Relaxed structures: NbCoP

In NbCoP, every Nb atom was replaced by Mo, Hf or W. Each began in the structure of NbCoP, and the atoms and the lattice relaxed within its symmetry.

NbCoP (P-62m), relaxed in SOGGA (VASP):
{"group": "P-62m", "cell": {"a": 5.98, "c": 3.6}, "sites": [["Co", "3g", 0, 0.7445, 0.5], ["Nb", "3f", 0, 0.4091, 0], ["P", "1a", 0, 0, 0], ["P", "2d", "1/3", "2/3", 0.5]]}

MoCoP (P-62m), relaxed in PBEsol (our DFT code):
{"group": "P-62m", "cell": {"a": 5.742, "c": 3.726}, "sites": [["Co", "3g", 0, 0.7445, 0.5], ["Mo", "3f", 0, 0.4104, 0], ["P", "1a", 0, 0, 0], ["P", "2d", "1/3", "2/3", 0.5]]}

MoCoP (P-62m), relaxed in SOGGA (VASP):
{"group": "P-62m", "cell": {"a": 5.729, "c": 3.709}, "sites": [["Co", "3g", 0, 0.7455, 0.5], ["Mo", "3f", 0, 0.4112, 0], ["P", "1a", 0, 0, 0], ["P", "2d", "1/3", "2/3", 0.5]]}

HfCoP (P-62m), relaxed in PBEsol (our DFT code):
{"group": "P-62m", "cell": {"a": 6.161, "c": 3.639}, "sites": [["Co", "3g", 0, 0.7522, 0.5], ["Hf", "3f", 0, 0.4128, 0], ["P", "1a", 0, 0, 0], ["P", "2d", "1/3", "2/3", 0.5]]}

HfCoP (P-62m), relaxed in SOGGA (VASP):
{"group": "P-62m", "cell": {"a": 6.14, "c": 3.628}, "sites": [["Co", "3g", 0, 0.7525, 0.5], ["Hf", "3f", 0, 0.4132, 0], ["P", "1a", 0, 0, 0], ["P", "2d", "1/3", "2/3", 0.5]]}

WCoP (P-62m), relaxed in r2SCAN (our DFT code):
{"group": "P-62m", "cell": {"a": 5.749, "c": 3.773}, "sites": [["Co", "3g", 0, 0.7407, 0.5], ["P", "1a", 0, 0, 0], ["P", "2d", "1/3", "2/3", 0.5], ["W", "3f", 0, 0.4094, 0]]}

WCoP (P-62m), relaxed in PBEsol (our DFT code):
{"group": "P-62m", "cell": {"a": 5.739, "c": 3.755}, "sites": [["Co", "3g", 0, 0.7417, 0.5], ["P", "1a", 0, 0, 0], ["P", "2d", "1/3", "2/3", 0.5], ["W", "3f", 0, 0.4106, 0]]}

WCoP (P-62m), relaxed in SOGGA (VASP):
{"group": "P-62m", "cell": {"a": 5.728, "c": 3.739}, "sites": [["Co", "3g", 0, 0.7428, 0.5], ["P", "1a", 0, 0, 0], ["P", "2d", "1/3", "2/3", 0.5], ["W", "3f", 0, 0.4114, 0]]}

HfCoP (P-62m), held on the lattice of NbCoP, relaxed in r2SCAN (our DFT code):
{"group": "P-62m", "cell": {"a": 6.031, "c": 3.632}, "sites": [["Co", "3g", 0, 0.7525, 0.5], ["Hf", "3f", 0, 0.4147, 0], ["P", "1a", 0, 0, 0], ["P", "2d", "1/3", "2/3", 0.5]]}

HfCoP (P-62m), held on the lattice of NbCoP, relaxed in PBEsol (our DFT code):
{"group": "P-62m", "cell": {"a": 5.999, "c": 3.617}, "sites": [["Co", "3g", 0, 0.7535, 0.5], ["Hf", "3f", 0, 0.4152, 0], ["P", "1a", 0, 0, 0], ["P", "2d", "1/3", "2/3", 0.5]]}

HfCoP (P-62m), held on the lattice of NbCoP, relaxed in SOGGA (VASP):
{"group": "P-62m", "cell": {"a": 5.981, "c": 3.599}, "sites": [["Co", "3g", 0, 0.7537, 0.5], ["Hf", "3f", 0, 0.4155, 0], ["P", "1a", 0, 0, 0], ["P", "2d", "1/3", "2/3", 0.5]]}
